Computed properties of Ba2BiTaS6 (Fm-3m)

This crystal was derived from Ba2BiTaO6 (Fm-3m) by replacing O by S.

How was it computed?
We optimised the atoms and lattice with plane-wave PBE in Quantum ESPRESSO, keeping the symmetry. We then ran the hybrid HSE06@PBE (GPAW) on the result. For comparison we relaxed it with the machine-learned potential MACE-MPA-0.

Computing times, on virtual CPUs of a shared server
Method | k-points | One run
PBE (Quantum ESPRESSO) | 4×4×4 | not given
r2SCAN (GPAW) | 4×4×4 | 6.2 min on 2 CPUs
HSE06@PBE (GPAW) | 3×3×3 | 2.2 min on 6 CPUs
MACE-MPA-0 | n/a | under 1 s on 1 CPU
One run is the wall time to compute the 10-atom cell from scratch, at fixed geometry with those k-points, plus any analysis of its bands, orbitals and charges, which differs between methods.

A machine-learned potential finds that this structure, once disturbed, distorts and gains at least 88 meV per atom. The HSE06@PBE k-mesh misses a band edge, which was reached by a step of 0.14 eV along the PBE bands. Spin-orbit coupling is left out of the properties listed below, though the crystal holds Bi. The formation energy's elemental references include the S8 molecule.

Where are the atoms?
The crystal is cubic (Fm-3m). Its primitive cell in extended XYZ format, in Å:
10
Lattice="5.1322 3.629 3.629 5.1322 3.629 -3.629 0 7.2581 0" pbc="T T T"
S 5.132 8.975 -1.717
S 7.56 7.258 0
S 5.132 8.975 1.717
S 5.132 5.541 1.717
S 2.704 7.258 0
S 5.132 5.541 -1.717
Ba 2.566 3.629 0
Ba 7.698 10.887 0
Ta 5.132 7.258 0
Bi 0 0 0

What does the calculation predict?
Band gap (eV): PBE gives 1.08, HSE06@PBE gives 2.08
Formation energy (eV/atom): PBE gives −1.199, MACE-MPA-0 gives −1.186
Volume per atom (Å³): PBE gives 27.04, MACE-MPA-0 gives 27.57
Harmonic-mean hole mass (m_e): PBE gives 0.63

In PBE the gap is indirect; the valence edge is mainly S p; the conduction edge is mainly Ta d.

What is known of its stability?
At 0 K, MACE-MPA-0 finds it unstable, with imaginary vibration at the zone centre (down to 108i cm⁻¹).